Crystal record: CaLaCu2Si4 (Amm2)

CaLaCu2Si4 was derived from CaLaNi2Si4 (Amm2) by replacing Ni by Cu.

Structure relaxed by r2SCAN in a DFT program. Relaxed separately: PBEsol, the machine-learned potential PET-OMat-S and the hybrid HSE12.

Computing times, on virtual CPUs of a shared AMD EPYC server
Method | k-points | One run
r2SCAN | 9×8×8 | 2.2 min on 1 CPU
PBEsol | 9×8×8 | 77 s on 1 CPU
r2SCAN+rVV10 | 9×8×8 | 82 s on 1 CPU
HSE06 | 7×7×7 | 70 s on 6 CPUs
HSE12 | 7×7×7 | 72 s on 6 CPUs
PET-OMat-S | n/a | under 1 s on 1 CPU
One run is the wall time to compute the 8-atom cell from scratch, at fixed geometry with those k-points, plus any analysis of its bands, orbitals and charges, which differs between methods.

HSE12 tends to make a metal's bands too wide and its moments too large, so a GGA is often nearer to measurement. HSE12 is a refit of the screened hybrid HSE06, with more exact exchange. The density of states is a broadened average over interpolated bands, and can be 20% or more from the value at the Fermi level itself.

Orthorhombic, Amm2 (No. 38), with a = 4.016 Å, b = 4.212 Å, c = 17.184 Å
Si 2a (0, 0, 0.3568), 2a (0, 0, 0.6432), 2b (1/2, 0, 0.5680), 2b (1/2, 0, 0.8592)
Ca 2a (0, 0, 0.0020)
Cu 2a (0, 0, 0.7823), 2b (1/2, 0, 0.4316)
La 2b (1/2, 0, 0.2109)

At 0 K, r2SCAN finds a vibration that is very soft or unstable.

Method | Formation energy (eV/atom) | Volume per atom (Å³) | Density of states at E_F (states/eV per atom) | Highest phonon at Γ (cm⁻¹)
r2SCAN | −0.527 | 18.17 | 0.31 | n/a
PBEsol | −0.557 | 17.69 | 0.32 | 408
PET-OMat-S | −0.494 | 18.30 | n/a | 395
HSE12 | n/a | 18.17 | 0.24 | n/a

It has no band gap in r2SCAN. It has none in HSE06 or HSE12 either.